Relaxed structures: PbCdSe2

In PbCdSe2, every Cd atom was replaced by Mg or Zn. Each began in the structure of PbCdSe2, and the atoms and the lattice relaxed within its symmetry.

PbZnSe2 (P-6m2), unstable to distortion according to a learned potential, relaxed in PBE+D3(BJ) (VASP):
{"group": "P-6m2", "cell": {"a": 4.059, "c": 17.262}, "sites": [["Pb", "2h", "1/3", "2/3", 0.385], ["Se", "2g", 0, 0, 0.2937], ["Se", "2h", "1/3", "2/3", 0.107], ["Zn", "2g", 0, 0, 0.1367]]}

PbMgSe2 (P-6m2), held on the lattice of PbCdSe2, relaxed in PBE+D3(BJ) (VASP):
{"group": "P-6m2", "cell": {"a": 4.327, "c": 16.577}, "sites": [["Mg", "2g", 0, 0, 0.1353], ["Pb", "2h", "1/3", "2/3", 0.3869], ["Se", "2g", 0, 0, 0.3032], ["Se", "2h", "1/3", "2/3", 0.1144]]}
